Relaxed structures: CaMg2Sb2

In CaMg2Sb2, every Ca atom was replaced by Sr or Ba. Each began in the structure of CaMg2Sb2, and the atoms and the lattice relaxed within its symmetry.

SrMg2Sb2 (P-3m1), relaxed in PBEsol (VASP):
{"group": "P-3m1", "cell": {"a": 4.701, "c": 7.759}, "sites": [["Mg", "2d", "1/3", "2/3", 0.6283], ["Sb", "2d", "1/3", "2/3", 0.254], ["Sr", "1a", 0, 0, 0]]}

BaMg2Sb2 (P-3m1), relaxed in PBEsol (VASP):
{"group": "P-3m1", "cell": {"a": 4.761, "c": 8.059}, "sites": [["Ba", "1a", 0, 0, 0], ["Mg", "2d", "1/3", "2/3", 0.6247], ["Sb", "2d", "1/3", "2/3", 0.2647]]}

SrMg2Sb2 (P-3m1), held on the lattice of CaMg2Sb2, relaxed in PBEsol (VASP):
{"group": "P-3m1", "cell": {"a": 4.642, "c": 7.463}, "sites": [["Mg", "2d", "1/3", "2/3", 0.6311], ["Sb", "2d", "1/3", "2/3", 0.2498], ["Sr", "1a", 0, 0, 0]]}
